Crystal record: TaW5N6 (C2/m)

TaW5N6 was built from TaMo5N6 (C2/m; itself made from MoN by substitution) by replacing Mo by W.

VASP relaxed the cell in LDA, with PBE PAW potentials (N, Ta_pv, W_sv), a 520 eV cutoff, Gaussian smearing of 0.1 eV. A copy was also relaxed with the machine-learned potential MACE-MPA-0.

Computing times, on virtual CPUs of a shared server
Method | k-points | One run
LDA (VASP) | 10×5×10 | 2.3 min on 6 CPUs
r2SCAN (VASP) | 10×5×10 | 2.9 min on 16 CPUs
MACE-MPA-0 | n/a | 1 s on 1 CPU
One run is the wall time to compute the 12-atom cell from scratch, at fixed geometry with those k-points, plus any analysis of its bands, orbitals and charges, which differs between methods.

The density of states is a broadened average over interpolated bands, and can be 20% or more from the value at the Fermi level itself.

data_TaW5N6
_symmetry_space_group_name_H-M 'C2/m'
_symmetry_Int_Tables_number 12
_cell_length_a 14.693
_cell_length_b 2.834
_cell_length_c 5.731
_cell_angle_alpha 90
_cell_angle_beta 90
_cell_angle_gamma 90
loop_
_atom_site_label
_atom_site_fract_x
_atom_site_fract_y
_atom_site_fract_z
N1 0.4437 0 0.2514
N2 0.1119 0 0.2499
N3 0.2217 0 0.7475
W1 0 0 0.5
W2 0.3311 0 0.0001
W3 0.3331 0 0.4996
Ta1 0 0 0

Formation energy (eV/atom): LDA gives −0.758, MACE-MPA-0 gives −0.349
Volume per atom (Å³): LDA gives 9.94, MACE-MPA-0 gives 10.13
Bulk modulus (GPa): MACE-MPA-0 gives 479
Density of states within 0.4 eV of E_F (states/eV per atom): LDA gives 0.38

It has no band gap in LDA, and the states at the Fermi level are mainly W d.

At 0 K, MACE-MPA-0 finds no imaginary vibration in a supercell of 24 atoms.